Computed properties of Pd6Si2Ge (P3)

This crystal was modelled from Pd2Ge (P-62m) by replacing 66.7% of the Ge by Si in an ordered pattern, then rearranging the Si and Ge atoms into a pattern of space group P3.

How was it computed?
Structure relaxed by PBEsol in the program VASP. Relaxed separately: the machine-learned potential SevenNet-0.

Computing times, on virtual CPUs of a shared server
Method | k-points | One run
PBEsol (VASP) | 6×6×5 | 2.4 min on 6 CPUs
revTPSS (VASP) | 6×6×5 | 4.3 min on 8 CPUs
SevenNet-0 | n/a | under 1 s on 1 CPU
One run is the wall time to compute the 18-atom cell from scratch, at fixed geometry with those k-points, plus any analysis of its bands, orbitals and charges, which differs between methods.

The density of states is a broadened average over interpolated bands, and can be 20% or more from the value at the Fermi level itself. The k-mesh alone can make changes of about 3% in the density of states, so its trend here is hardly resolved.

Where are the atoms?
data_Pd6Si2Ge
_symmetry_space_group_name_H-M 'P3'
_symmetry_Int_Tables_number 143
_cell_length_a 6.531
_cell_length_b 6.531
_cell_length_c 6.912
_cell_angle_alpha 90
_cell_angle_beta 90
_cell_angle_gamma 120
loop_
_atom_site_label
_atom_site_fract_x
_atom_site_fract_y
_atom_site_fract_z
Si1 0 0 0.0028
Si2 0 0 0.4978
Si3 0.6667 0.3333 0.0006
Ge1 0.6667 0.3333 0.5033
Si4 0.3333 0.6667 0.248
Ge2 0.3333 0.6667 0.7512
Pd1 0.3212 0.2686 0.2463
Pd2 0.3164 0.2613 0.7535
Pd3 0.06 0.4006 0.0046
Pd4 0.0686 0.4003 0.4944

What does the calculation predict?
Formation energy (eV/atom): PBEsol gives −0.694, SevenNet-0 gives −0.628
Volume per atom (Å³): PBEsol gives 14.19, SevenNet-0 gives 14.95
Bulk modulus (GPa): SevenNet-0 gives 153
Density of states within 0.4 eV of E_F (states/eV per atom): PBEsol gives 0.21

It has no band gap in PBEsol, and the states at the Fermi level are mainly Pd d and Pd p.

What is known of its stability?
At 0 K, SevenNet-0 finds no imaginary vibration in a supercell of 72 atoms. In PBEsol another ordering, of space group P-6, lies 18 meV/atom lower.